Relaxed structures: Sn6Ge5Si5

In Sn6Ge5Si5, every Ge atom was replaced by C or Pb. Each began in the structure of Sn6Ge5Si5, and the atoms and the lattice relaxed within its symmetry.

Sn6C5Si5 (P3m1), relaxed in PBEsol (GPAW):
{"group": "P3m1", "cell": {"a": 3.658, "c": 24.888}, "sites": [["C", "1a", 0, 0, 0.2152], ["C", "1a", 0, 0, 0.5453], ["C", "1a", 0, 0, 0.7973], ["C", "1c", "2/3", "1/3", 0.4289], ["C", "1c", "2/3", "1/3", 0.9129], ["Si", "1a", 0, 0, 0.0461], ["Si", "1a", 0, 0, 0.2904], ["Si", "1b", "1/3", "2/3", 0.081], ["Si", "1b", "1/3", "2/3", 0.5644], ["Si", "1b", "1/3", "2/3", 0.6585], ["Sn", "1a", 0, 0, 0.457], ["Sn", "1a", 0, 0, 0.7096], ["Sn", "1a", 0, 0, 0.9412], ["Sn", "1b", "1/3", "2/3", 0.1858], ["Sn", "1c", "2/3", "1/3", 0.3417], ["Sn", "1c", "2/3", "1/3", 0.8248]]}

Sn6Pb5Si5 (P3m1), unstable to distortion according to a learned potential, relaxed in PBEsol (GPAW):
{"group": "P3m1", "cell": {"a": 4.403, "c": 29.69}, "sites": [["Pb", "1a", 0, 0, 0.2033], ["Pb", "1a", 0, 0, 0.5559], ["Pb", "1a", 0, 0, 0.7898], ["Pb", "1c", "2/3", "1/3", 0.4168], ["Pb", "1c", "2/3", "1/3", 0.928], ["Si", "1a", 0, 0, 0.0567], ["Si", "1a", 0, 0, 0.2926], ["Si", "1b", "1/3", "2/3", 0.0732], ["Si", "1b", "1/3", "2/3", 0.5857], ["Si", "1b", "1/3", "2/3", 0.6658], ["Sn", "1a", 0, 0, 0.4588], ["Sn", "1a", 0, 0, 0.6926], ["Sn", "1a", 0, 0, 0.9695], ["Sn", "1b", "1/3", "2/3", 0.1614], ["Sn", "1c", "2/3", "1/3", 0.3187], ["Sn", "1c", "2/3", "1/3", 0.8313]]}

Sn6Pb5Si5 (P3m1), held on the lattice of Sn6Ge5Si5, relaxed in r2SCAN (VASP):
{"group": "P3m1", "cell": {"a": 4.193, "c": 27.566}, "sites": [["Pb", "1a", 0, 0, 0.2033], ["Pb", "1a", 0, 0, 0.556], ["Pb", "1a", 0, 0, 0.7896], ["Pb", "1c", "2/3", "1/3", 0.4162], ["Pb", "1c", "2/3", "1/3", 0.9285], ["Si", "1a", 0, 0, 0.06], ["Si", "1a", 0, 0, 0.2939], ["Si", "1b", "1/3", "2/3", 0.0707], ["Si", "1b", "1/3", "2/3", 0.5845], ["Si", "1b", "1/3", "2/3", 0.6668], ["Sn", "1a", 0, 0, 0.4582], ["Sn", "1a", 0, 0, 0.6917], ["Sn", "1a", 0, 0, 0.9706], ["Sn", "1b", "1/3", "2/3", 0.1606], ["Sn", "1c", "2/3", "1/3", 0.3178], ["Sn", "1c", "2/3", "1/3", 0.8316]]}

Sn6Pb5Si5 (P3m1), held on the lattice of Sn6Ge5Si5, relaxed in PBEsol (GPAW):
{"group": "P3m1", "cell": {"a": 4.181, "c": 27.482}, "sites": [["Pb", "1a", 0, 0, 0.201], ["Pb", "1a", 0, 0, 0.5564], ["Pb", "1a", 0, 0, 0.7905], ["Pb", "1c", "2/3", "1/3", 0.415], ["Pb", "1c", "2/3", "1/3", 0.931], ["Si", "1a", 0, 0, 0.0655], ["Si", "1a", 0, 0, 0.2923], ["Si", "1b", "1/3", "2/3", 0.065], ["Si", "1b", "1/3", "2/3", 0.5848], ["Si", "1b", "1/3", "2/3", 0.6676], ["Sn", "1a", 0, 0, 0.4583], ["Sn", "1a", 0, 0, 0.6921], ["Sn", "1a", 0, 0, 0.9746], ["Sn", "1b", "1/3", "2/3", 0.1563], ["Sn", "1c", "2/3", "1/3", 0.3162], ["Sn", "1c", "2/3", "1/3", 0.8336]]}
